CdHgZn2Te4 (Amm2)

The starting structure is that of HgTe (F-43m), with 1/2 of the Hg replaced by Zn and 1/4 of the Hg replaced by Cd in one ordered arrangement.

Method
r2SCAN: meta-GGA DFT (our DFT code), gave the structure
HSE06: hybrid DFT (VASP), at the r2SCAN geometry

Computing times, on virtual CPUs of a shared Intel Xeon server
Method | k-points | One run
r2SCAN (our DFT code) | 6×4×4 | 2.1 min on 1 CPU
GLLB-SC (GPAW) | 6×4×4 | not given
MVS (VASP) | 6×4×4 | not given
HSE06 (VASP) | 3×2×2 | not given
M05-2X (VASP) | 3×2×2 | not given
One run is the wall time to compute the 8-atom cell from scratch, at fixed geometry with those k-points, plus any analysis of its bands, orbitals and charges, which differs between methods.

Spin-orbit coupling is left out of the properties listed below, though the crystal holds Hg and Te. For the thermal conductivity, force constants were fitted to randomly displaced supercells, with k-meshes of their own, for the phonons' Boltzmann equation with three-phonon, four-phonon and isotope scattering. The crystal is perfect, ordered and at its 0 K volume, and conduction and scattering by electrons are left out. With r2SCAN or PBEsol, half of about 90 measured crystals came within a fifth and nine in ten within a factor of 2, not counting the softest and most anharmonic, for which no value is given. A random alloy can conduct several times less than an ordered one, and tens of times less if its masses differ widely. A learned potential lacks long-range dipole forces, and is typically 10 to 25% from DFT.

Properties
Band gap (eV): r2SCAN gives 0.75, HSE06 gives 1.21
Formation energy (eV/atom): r2SCAN gives −0.461
Volume per atom (Å³): r2SCAN gives 31.81
Mean lattice thermal conductivity at 300 K (W/(m K)): r2SCAN gives 2.46

In r2SCAN the gap is direct; the valence edge is mainly Te p; the conduction edge is mainly Hg s, Te s and Zn s. M05-2X typically makes a semiconductor's gap 2.1 eV too wide. The hybrid M05-2X in the program VASP disagrees on the band gap, giving 3.72 eV. MVS in the program VASP disagrees on the band gap, giving 2.00 eV.

Stability
At 0 K, r2SCAN finds no imaginary vibration at the zone centre.

Structure
The crystal is orthorhombic (Amm2). Its primitive cell in extended XYZ format, in Å:
8
Lattice="4.4669 0 0 0 4.4627 6.3837 0 -4.4627 6.3837" pbc="T T T"
Zn 0 -2.227 9.576
Zn 0 2.227 9.576
Cd 2.233 0 6.388
Te 0 0 8.109
Te 0 0 1.734
Te 2.233 -2.224 4.653
Te 2.233 2.224 4.653
Hg 2.233 0 12.765